Pb2TiRuO6 (P4/mmm)

Pb2TiRuO6 was built from Sr2TiRuO6 (P4/mmm; itself made from SrRuO3 by substitution) by replacing Sr by Pb.

How was it computed?
PBE: plane-wave DFT (VASP), gave the structure
HSE06: hybrid DFT (our DFT code), at the PBE geometry
MACE-MPA-0: machine-learned potential, relaxed for itself
r2SCAN: meta-GGA DFT (our DFT code), relaxed for itself

Computing times, on virtual CPUs of a shared Intel Xeon (Granite Rapids) server
Method | k-points | One run
PBE (VASP) | 8×8×4 | not given
r2SCAN (our DFT code) | 8×8×4 | 2.1 min on 2 CPUs
HSE06 (our DFT code) | 5×5×2 | 2.8 min on 2 CPUs
MACE-MPA-0 | n/a | under 1 s on 1 CPU
One run is the wall time to compute the 10-atom cell from scratch, at fixed geometry with those k-points, plus any analysis of its bands, orbitals and charges, which differs between methods.

A machine-learned potential finds that this structure, once disturbed, distorts and gains at least 11 meV per atom. The density of states is a broadened average over interpolated bands, and can be 20% or more from the value at the Fermi level itself. Bulk Pb2TiRuO6 was computed with parallel spins. At its relaxed geometry under PBE, one antiparallel start ends within 15 meV per magnetic atom, so the true order is left open.

Where are the atoms?
Tetragonal, P4/mmm (No. 123), with a = 3.956 Å, c = 8.000 Å
O 2f (0, 1/2, 0), 2g (0, 0, 0.246), 2e (0, 1/2, 1/2)
Ti 1a (0, 0, 0)
Pb 2h (1/2, 1/2, 0.244)
Ru 1b (0, 0, 1/2)

What does the calculation predict?
Formation energy (eV/atom): PBE gives −1.632, MACE-MPA-0 gives −1.755
Spin moment per atom (μB): PBE gives 0.08, HSE06 gives 0.20, r2SCAN gives 0.20
Volume per atom (Å³): PBE gives 12.52, MACE-MPA-0 gives 12.68
Density of states at E_F (states/eV per atom): PBE gives 0.37, r2SCAN gives 0.15
Highest phonon at Γ (cm⁻¹): MACE-MPA-0 gives 621

It has no band gap in PBE, and the states at the Fermi level are mainly Ru d and O p.

What is known of its stability?
At 0 K, PBE in our DFT code finds it unstable, with imaginary vibration at the zone centre (down to 86i cm⁻¹).